Relaxed structures: In5Ga3O12

Biaxial strain was applied to In5Ga3O12 in the (001) plane. Positive strain is tensile. Indices refer to the conventional cell of the ordered crystal (P1). The atoms and the rest of the lattice relaxed, so that the only stress is the imposed one.

In5Ga3O12 (P1), -1% biaxial strain in the (001) plane, relaxed in PBE (VASP):
20
Lattice="0.0227 0.1387 7.9588 -5.3189 0 -0.0051 0.006 -5.4313 0.0005" pbc="T T T"
O -5.138 -3.933 0.092
O -0.307 -1.317 0.083
Ga -1.304 -2.799 0.896
In -3.98 -0.09 0.892
O -2.05 -4.652 1.236
O -3.1 -2.07 1.188
O -0.665 -2.242 2.73
O -4.611 -4.944 2.88
In -3.942 -2.851 3.039
In -1.338 -0.144 3.057
O -2.879 -1.356 4.148
O -2.398 -4.066 4.163
Ga -3.962 -5.25 4.837
Ga -1.339 -2.545 4.869
O -4.88 -3.404 5.165
O -0.426 -0.707 5.175
O -1.996 -2.994 6.676
O -3.318 -0.269 6.653
In -1.257 -5.066 6.908
In -4.035 -2.366 6.893

In5Ga3O12 (P1), +1% biaxial strain in the (001) plane, relaxed in PBE (VASP):
20
Lattice="0.0084 0.1423 7.7757 -5.4264 0 0.0049 0.0061 -5.541 -0.0001" pbc="T T T"
O -5.245 -4.018 0.115
O -0.296 -1.351 0.093
Ga -1.341 -2.856 0.843
In -4.057 -0.095 0.873
O -3.165 -2.122 1.149
O -2.1 -4.761 1.184
O -0.692 -2.288 2.691
O -4.725 -5.031 2.827
In -4.047 -2.908 2.99
In -1.365 -0.142 3.002
O -2.941 -1.378 4.041
O -2.469 -4.146 4.066
Ga -4.05 -5.369 4.721
Ga -1.366 -2.605 4.728
O -0.449 -0.687 5.05
O -4.982 -3.437 5.05
O -2.039 -3.055 6.545
O -3.384 -0.286 6.511
In -1.304 -5.172 6.777
In -4.107 -2.424 6.774

In5Ga3O12 (P1), +2% biaxial strain in the (001) plane, relaxed in PBE (VASP):
20
Lattice="0.0018 0.1436 7.7004 -5.4801 0 0.0097 0.0061 -5.5959 0" pbc="T T T"
O -5.3 -4.061 0.125
O -0.291 -1.367 0.096
Ga -1.356 -2.881 0.823
In -4.096 -0.097 0.866
O -3.198 -2.15 1.135
O -2.126 -4.818 1.166
O -0.706 -2.312 2.671
O -4.779 -5.076 2.806
In -4.098 -2.937 2.971
In -1.378 -0.141 2.981
O -2.504 -4.188 4.026
O -2.97 -1.391 3.995
Ga -4.09 -5.434 4.672
Ga -1.385 -2.639 4.672
O -5.037 -3.445 5.003
O -0.457 -0.67 4.999
O -2.063 -3.085 6.49
O -3.417 -0.293 6.453
In -1.325 -5.226 6.724
In -4.147 -2.454 6.727

In5Ga3O12 (P1), +2% biaxial strain in the (001) plane, other dimensions held, relaxed in PBE (VASP):
20
Lattice="0.0157 0.1436 7.8609 -5.4801 0 0 0.0061 -5.5959 0" pbc="T T T"
O -5.304 -4.07 0.105
O -0.292 -1.376 0.088
Ga -1.35 -2.884 0.859
In -4.097 -0.1 0.879
O -2.12 -4.824 1.195
O -3.195 -2.156 1.158
O -0.691 -2.306 2.715
O -4.768 -5.078 2.852
In -4.087 -2.932 3.032
In -1.37 -0.136 3.046
O -2.5 -4.18 4.097
O -2.955 -1.385 4.073
Ga -4.083 -5.433 4.766
Ga -1.381 -2.639 4.781
O -5.028 -3.432 5.094
O -0.451 -0.656 5.102
O -2.059 -3.094 6.606
O -3.411 -0.295 6.576
In -1.315 -5.232 6.867
In -4.14 -2.459 6.857
